Sn3Si2CGe4 (C2)

Sn3Si2CGe4 was built from Si5CGe4 (I-4; itself made from SiGe by substitution) by replacing 60% of the Si by Sn in an ordered pattern.

The geometry is from r2SCAN (VASP, 520 eV cutoff) under symmetry constraints. Single-point runs followed with the hybrid HSE06 (VASP). Values from PBEsol (VASP) follow a separate relaxation.

Computing times, on virtual CPUs of a shared AMD EPYC server
Method | k-points | One run
r2SCAN (VASP) | 6×6×6 | not given
r2SCAN (GPAW) | 6×6×6 | 8.3 min on 8 CPUs
PBEsol (VASP) | 6×6×6 | not given
mBJ (VASP) | 6×6×6 | not given
TASK (GPAW) | 6×6×6 | 8.1 min on 8 CPUs
ωB97X (VASP) | 3×3×3 | not given
HSE06 (VASP) | 3×3×3 | not given
One run is the wall time to compute the 10-atom cell from scratch, at fixed geometry with those k-points, plus any analysis of its bands, orbitals and charges, which differs between methods.

The formation energy's elemental references include diamond-cubic C.

data_Sn3Si2CGe4
_symmetry_space_group_name_H-M 'C2'
_symmetry_Int_Tables_number 5
_cell_length_a 12.363
_cell_length_b 5.655
_cell_length_c 8.878
_cell_angle_alpha 90
_cell_angle_beta 134.03
_cell_angle_gamma 90
loop_
_atom_site_label
_atom_site_fract_x
_atom_site_fract_y
_atom_site_fract_z
C1 0 0.2057 0.5
Si1 0.088 0.0381 0.4192
Sn1 0 0.4984 0
Sn2 0.1796 0.4574 0.7616
Ge1 0.2137 0.2534 0.3388
Ge2 0.4108 0.274 0.1307

At 0 K, the machine-learned potential PET-MAD-S 1.6 finds no imaginary vibration in a supercell of 80 atoms. In r2SCAN it is unstable against its elements.

Property | Method and value
Band gap (eV) | r2SCAN gives 0.32, HSE06 gives 0.58, PBEsol gives 0.02
Formation energy (eV/atom) | r2SCAN gives 0.183, PBEsol gives 0.173
Volume per atom (Å³) | r2SCAN gives 22.32, PBEsol gives 22.14
Harmonic-mean hole mass (m_e) | r2SCAN gives 0.06

In r2SCAN the valence edge is mainly Ge p and Sn p. ωB97X typically makes a semiconductor's gap 4.2 eV too wide. The hybrid ωB97X in the program VASP disagrees on the band gap, giving 4.54 eV.